Crystal record: Fe2V3NiO8 (Cm)

The starting structure is that of V2AlO4 (R-3m), with the V on one of its sites replaced by Ni, and Al replaced by Fe.

Method
VASP relaxed the atoms and the lattice in PBE+U, with PBE PAW potentials (O, V_pv, Fe_pv, Ni_pv), a 520 eV cutoff, Gaussian smearing of 0.05 eV, U = 3.25 eV on V d, U = 5.3 eV on Fe d, U = 6.2 eV on Ni d and 5×5×5 k-points along the computed cell's own vectors. r2SCAN was run once at that geometry, with no U, from the same starting spins. The spins are collinear and spin–orbit coupling is left out, so no moment has an orbital part. An atom's moment is the part within a sphere round it, so the atoms' moments needn't add up to the cell's. In a test, such moments on V to Ni lay typically 0.2 to 0.4 μB from measured ordered moments. In a test, a search of spin orders like the one below ended with antiparallel spins for three in four known antiferromagnets, and with parallel ones for seven in eight ferromagnets.

Computing times, on virtual CPUs of a shared Intel Xeon server
Method | k-points | Work | Runs | Total CPU time
PBE+U (VASP) | 5×5×5 | 1 cell of 14 atoms, relaxed | 23 | 67 h
r2SCAN (VASP) | 5×5×5 | 1 cell of 14 atoms, fixed geometry | 1 | 2.3 h
A total includes any relaxation, mostly from another method's geometry, and further runs for band edges, spin states, other properties or references, whose cells and meshes can differ.

A machine-learned potential finds that the relaxed structure, once disturbed, distorts and gains about 8 meV per atom or more. The PBE+U formation energy is against the pure elements, each relaxed by the same method but with no U on V, Fe or Ni. It includes the fitted corrections of Wang et al. (2021) that the Materials Project uses: −0.687 eV for each O, −1.700 eV for each V, −2.256 eV for each Fe and −2.541 eV for each Ni. In a test on known compounds, such values lay typically 0.05 eV per atom from measured enthalpies, and over 0.18 in one case of ten. It doesn't show whether the crystal is stable against other compounds.

Results
Net spin moment of the 14-atom cell: PBE+U gives 1.00 μB, r2SCAN gives 0.49 μB
Formation energy: PBE+U gives −2.070 eV/atom
Volume: PBE+U gives 11.18 Å³ per atom

In PBE+U the state given has antiparallel spins that don't cancel, and a gap at the computed k-points. Its spins started with sizes of 3 μB on V, 5 μB on Fe and 3 μB on Ni. The crystal was first relaxed from a start with parallel spins, and two other patterns of signs were then tried at that geometry. The lower lay 154 meV per atom of Fe, Ni or V below the first state, so it was relaxed in its turn and is the one given. The first had parallel spins, with a net moment of 17.00 μB for this cell. An order that wasn't tried may lie lower. The relaxation kept the symmetry of the atoms and their starting spins. Any distortions of under 0.02 Å were then averaged out. The crystal started in the space group R-3m and ended in Cm. That change may belong to this one state at 0 K, and need not be seen in a sample. r2SCAN reached another spin state than PBE+U did.

Structure
The crystal is monoclinic (Cm). Its 14-atom cell in extended XYZ format, in Å:
14
Lattice="3.0176 1.7952 4.9475 -3.0176 1.7952 4.9475 0 -3.463 4.902" pbc="T T T"
O -1.574 -0.839 8.559
O 0 -1.857 6.233
O -1.627 1.004 6.287
O 0 0.016 3.558
O 0 1.918 8.586
O 1.627 1.004 6.287
O 1.574 -0.839 8.559
O 0 0.109 11.157
V -1.484 0.888 2.461
V 1.484 0.888 2.461
V 0 -1.718 2.443
Fe 0 0.081 9.215
Fe 0 0.053 5.567
Ni 0 -0.007 0.011

Spin moments in μB, in the same order of atoms:
PBE+U: 0.09 −0.06 −0.04 −0.01 0.07 −0.04 0.09 0.11 1.88 1.88 −1.82 4.24 −3.70 −1.75
r2SCAN: 0.09 −0.15 −0.11 −0.07 0.05 −0.11 0.09 0.11 1.84 1.84 −1.74 3.91 −3.75 −1.61